Relaxed structures: BaTiO3

In BaTiO3, one Ti atom in 8 was replaced by Mo or Sn. All runs used one cell of 40 atoms, in which the atoms and the lattice relaxed.

BaTiO3 (Amm2), relaxed in r2SCAN+D3(BJ):
{"group": "Amm2", "cell": {"a": 3.959, "b": 5.684, "c": 5.709}, "sites": [["Ba", "2a", 0, 0, 0.0083], ["O", "2a", 0, 0, 0.4926], ["O", "4e", 0.5, 0.2442, 0.7395], ["Ti", "2b", 0.5, 0, 0.5228]]}

Mo substituting for Ti in BaTiO3 (Amm2), 1 in 8, spin-polarized, relaxed in r2SCAN:
{"group": "Fmm2", "cell": {"a": 11.372, "b": 16.019, "c": 11.398}, "sites": [["Ba", "8c", 0, 0.1259, 0.1212], ["Ba", "8c", 0, 0.1264, 0.6231], ["Ba", "16e", 0.2487, 0.126, 0.8719], ["Mo", "4a", 0, 0, 0.375], ["O", "8c", 0, 0.1232, 0.8779], ["O", "8c", 0, 0.1293, 0.3762], ["O", "8d", 0.1225, 0, 0.7535], ["O", "8d", 0.1246, 0, 0.5007], ["O", "8d", 0.125, 0, 0.2513], ["O", "8d", 0.1292, 0, 0.0054], ["O", "16e", 0.1229, 0.2489, 0.7545], ["O", "16e", 0.1275, 0.2491, 0.0051], ["O", "16e", 0.2492, 0.125, 0.6269], ["Ti", "4a", 0, 0, 0.8626], ["Ti", "8b", 0.25, 0.25, 0.1152], ["Ti", "8c", 0, 0.2491, 0.3651], ["Ti", "8d", 0.245, 0, 0.1191]]}

Mo substituting for Ti in BaTiO3 (Amm2), 1 in 8, spin-polarized, relaxed in r2SCAN+D3(BJ):
{"group": "Fmm2", "cell": {"a": 11.32, "b": 15.97, "c": 11.339}, "sites": [["Ba", "8c", 0, 0.1259, 0.1214], ["Ba", "8c", 0, 0.1263, 0.6238], ["Ba", "16e", 0.2486, 0.126, 0.8724], ["Mo", "4a", 0, 0, 0.3752], ["O", "8c", 0, 0.1237, 0.8775], ["O", "8c", 0, 0.1286, 0.3759], ["O", "8d", 0.1228, 0, 0.7529], ["O", "8d", 0.1247, 0, 0.5005], ["O", "8d", 0.125, 0, 0.2508], ["O", "8d", 0.1285, 0, 0.0042], ["O", "16e", 0.1233, 0.2491, 0.754], ["O", "16e", 0.1271, 0.2493, 0.0045], ["O", "16e", 0.2493, 0.125, 0.6267], ["Ti", "4a", 0, 0, 0.8644], ["Ti", "8b", 0.25, 0.25, 0.1163], ["Ti", "8c", 0, 0.2492, 0.3661], ["Ti", "8d", 0.2454, 0, 0.1201]]}

Sn substituting for Ti in BaTiO3 (Amm2), 1 in 8, relaxed in r2SCAN:
{"group": "Fmm2", "cell": {"a": 11.451, "b": 15.956, "c": 11.495}, "sites": [["Ba", "8c", 0, 0.1257, 0.1205], ["Ba", "8c", 0, 0.1257, 0.6225], ["Ba", "16e", 0.2486, 0.1255, 0.8707], ["O", "8c", 0, 0.1248, 0.8793], ["O", "8c", 0, 0.129, 0.3782], ["O", "8d", 0.1205, 0, 0.7559], ["O", "8d", 0.1279, 0, 0.5048], ["O", "8d", 0.1286, 0, 0.0051], ["O", "8d", 0.1289, 0, 0.2481], ["O", "16e", 0.1217, 0.2489, 0.7556], ["O", "16e", 0.1284, 0.2492, 0.0058], ["O", "16e", 0.2493, 0.1253, 0.6277], ["Sn", "4a", 0, 0, 0.3747], ["Ti", "4a", 0, 0, 0.862], ["Ti", "8b", 0.25, 0.25, 0.1122], ["Ti", "8c", 0, 0.2489, 0.8624], ["Ti", "8d", 0.2434, 0, 0.1173]]}

Sn substituting for Ti in BaTiO3 (Amm2), 1 in 8, relaxed in PBEsol:
{"group": "Fmm2", "cell": {"a": 11.357, "b": 15.891, "c": 11.389}, "sites": [["Ba", "8c", 0, 0.1258, 0.1203], ["Ba", "8c", 0, 0.126, 0.6232], ["Ba", "16e", 0.2483, 0.1257, 0.871], ["O", "8c", 0, 0.1247, 0.8789], ["O", "8c", 0, 0.1295, 0.3782], ["O", "8d", 0.1216, 0, 0.755], ["O", "8d", 0.1275, 0, 0.0041], ["O", "8d", 0.1281, 0, 0.5053], ["O", "8d", 0.1295, 0, 0.2478], ["O", "16e", 0.1227, 0.2487, 0.7548], ["O", "16e", 0.1274, 0.249, 0.0049], ["O", "16e", 0.2494, 0.1254, 0.6276], ["Sn", "4a", 0, 0, 0.375], ["Ti", "4a", 0, 0, 0.8634], ["Ti", "8b", 0.25, 0.25, 0.1137], ["Ti", "8c", 0, 0.2489, 0.8638], ["Ti", "8d", 0.244, 0, 0.1182]]}

Sn substituting for Ti in BaTiO3 (Amm2), 1 in 8, relaxed in r2SCAN+D3(BJ):
{"group": "Fmm2", "cell": {"a": 11.396, "b": 15.928, "c": 11.431}, "sites": [["Ba", "8c", 0, 0.1257, 0.1207], ["Ba", "8c", 0, 0.1258, 0.623], ["Ba", "16e", 0.2485, 0.1256, 0.8711], ["O", "8c", 0, 0.1248, 0.8788], ["O", "8c", 0, 0.129, 0.3779], ["O", "8d", 0.1211, 0, 0.7553], ["O", "8d", 0.1279, 0, 0.5048], ["O", "8d", 0.1281, 0, 0.0046], ["O", "8d", 0.129, 0, 0.248], ["O", "16e", 0.1222, 0.249, 0.7551], ["O", "16e", 0.1279, 0.2492, 0.0053], ["O", "16e", 0.2494, 0.1253, 0.6275], ["Sn", "4a", 0, 0, 0.3748], ["Ti", "4a", 0, 0, 0.8629], ["Ti", "8b", 0.25, 0.25, 0.1132], ["Ti", "8c", 0, 0.249, 0.8633], ["Ti", "8d", 0.2438, 0, 0.1179]]}
